Relaxed structures: PtPdSi2

Films of PtPdSi2 with (100) faces were cut to different thicknesses. Each has the bulk's composition, and bare surfaces. Indices refer to the conventional cell of the ordered crystal (Pmn21). The in-plane lattice was held at the bulk's, and all atoms relaxed.

PtPdSi2 (Pmn21), relaxed in PBE (GPAW):
{"group": "Pmn2_1", "cell": {"a": 3.563, "b": 5.631, "c": 6.086}, "sites": [["Pd", "2a", 0, 0.7512, 0.8075], ["Pt", "2a", 0, 0.2497, 0.6923], ["Si", "2a", 0, 0.4322, 0.0788], ["Si", "2a", 0, 0.926, 0.4214]]}

The (100) surface of PtPdSi2 (Pmn21), 3.6 Å film, relaxed in PBE (GPAW):
8
Lattice="5.6307 0 0 0 6.0861 0 0 0 14.7813" pbc="T T F"
Si 2.815 0 6.111
Si 0 3.043 6.111
Pd 1.408 1.521 7.39
Pt 4.223 1.521 7.39
Pt 1.408 4.565 7.391
Pd 4.223 4.564 7.391
Si 0 0 8.671
Si 2.815 3.043 8.671

The (100) surface of PtPdSi2 (Pmn21), 7.1 Å film, relaxed in PBE (GPAW):
16
Lattice="5.6307 0 0 0 6.0861 0 0 0 18.344" pbc="T T F"
Si 0.388 3.407 6.538
Si 3.236 5.719 6.593
Pd 1.351 1.192 6.671
Pt 4.178 1.859 6.705
Pt 1.412 4.873 8.203
Si 5.25 0.467 8.289
Si 2.466 2.583 8.257
Pd 4.234 4.244 8.339
Pd 1.396 1.201 10.005
Pt 4.218 1.83 10.141
Si 0.381 3.51 10.055
Si 3.165 5.626 10.087
Pt 1.453 4.902 11.639
Pd 4.279 4.235 11.673
Si 5.243 0.364 11.806
Si 2.395 2.676 11.751
